Cubic Hf4BC3 from first principles

This crystal was built from HfC (Fm-3m) by replacing 25% of the C by B in an ordered pattern.

Method
We optimised the atoms and lattice with plane-wave r2SCAN in VASP, keeping the symmetry. For comparison we relaxed it with PBEsol (Quantum ESPRESSO), the machine-learned potential PET-MAD-S 1.6 and MS2 (VASP).

Computing times, on virtual CPUs of a shared Intel Xeon server
Method | k-points | One run
r2SCAN (VASP) | 8×8×8 | not given
r2SCAN (GPAW) | 8×8×8 | 86 s on 4 CPUs
PBEsol (Quantum ESPRESSO) | 8×8×8 | not given
MS2 (VASP) | 8×8×8 | not given
PET-MAD-S 1.6 | n/a | under 1 s on 1 CPU
One run is the wall time to compute the 8-atom cell from scratch, at fixed geometry with those k-points, plus any analysis of its bands, orbitals and charges, which differs between methods.

The formation energy's elemental references include diamond-cubic C. The density of states is a broadened average over interpolated bands, and can be 20% or more from the value at the Fermi level itself. The k-mesh alone can make changes of about 3% in the density of states, so its trend here is hardly resolved.

Structure
{"space_group": "Pm-3m (No. 221)", "abc_angstrom": [4.676, 4.676, 4.676], "angles": [90, 90, 90], "sites": [["B", "1b", 0.5, 0.5, 0.5], ["C", "3d", 0, 0, 0.5], ["Hf", "1a", 0, 0, 0], ["Hf", "3c", 0, 0.5, 0.5]]}

Properties
Property | Method and value
Formation energy (eV/atom) | r2SCAN gives −0.985, PBEsol gives −0.861, PET-MAD-S 1.6 gives −0.944, MS2 gives −0.826
Volume per atom (Å³) | r2SCAN gives 12.78, PBEsol gives 12.56, PET-MAD-S 1.6 gives 12.83, MS2 gives 12.59
Bulk modulus (GPa) | PET-MAD-S 1.6 gives 199
Density of states at E_F (states/eV per atom) | r2SCAN gives 0.25, PBEsol gives 0.26, MS2 gives 0.26

It has no band gap in r2SCAN, and the states at the Fermi level are mainly Hf d and C p.

Stability
At 0 K, PET-MAD-S 1.6 finds no imaginary vibration in a supercell of 64 atoms.